Cu5PdIn2SnSb (Pm)

Cu5PdIn2SnSb was modelled from Ni6In2SnSb (Pmm2; itself made from Ni3InSb by substitution) by replacing Ni by Cu, then replacing 16.7% of the Cu by Pd in an ordered pattern.

Method
We optimised the atoms and lattice with plane-wave r2SCAN in VASP, keeping the symmetry. For comparison we relaxed it with the machine-learned potential MACE-MPA-0.

Computing times, on virtual CPUs of a shared Intel Xeon server
Method | k-points | One run
r2SCAN (VASP) | 7×6×4 | not given
r2SCAN (GPAW) | 7×6×4 | 6.6 min on 8 CPUs
MACE-MPA-0 | n/a | under 1 s on 1 CPU
One run is the wall time to compute the 10-atom cell from scratch, at fixed geometry with those k-points, plus any analysis of its bands, orbitals and charges, which differs between methods.

The density of states is a broadened average over interpolated bands, and can be 20% or more from the value at the Fermi level itself.

Properties
Property | r2SCAN | MACE-MPA-0
Formation energy (eV/atom) | −0.029 | −0.014
Volume per atom (Å³) | 17.30 | 17.91
Bulk modulus (GPa) | n/a | 76
Density of states within 0.4 eV of E_F (states/eV per atom) | 0.27 | n/a

It has no band gap in r2SCAN.

Stability
At 0 K, MACE-MPA-0 finds no imaginary vibration in a supercell of 40 atoms. Its r2SCAN energy of mixing from Cu6In2SnSb and Pd6In2SnSb in the Pmm2 structure is −32 meV/atom.

Structure
The crystal is monoclinic (Pm). Its primitive cell in fractional coordinates:
a, b, c = 4.274, 5.336, 7.585 Å; α, β, γ = 89.89°, 90°, 90°
Pd 0 0.75 0.172
Cu 0 0.2475 0.1614
Cu 0.5 0.466 0.0019
Cu 0.5 0.7641 0.6592
Cu 0.5 0.2452 0.6686
Cu 0 0.4987 0.51
In 0.5 0.9849 0.0003
In 0 0.0058 0.489
Sn 0.5 0.5013 0.335
Sb 0 0.5366 0.836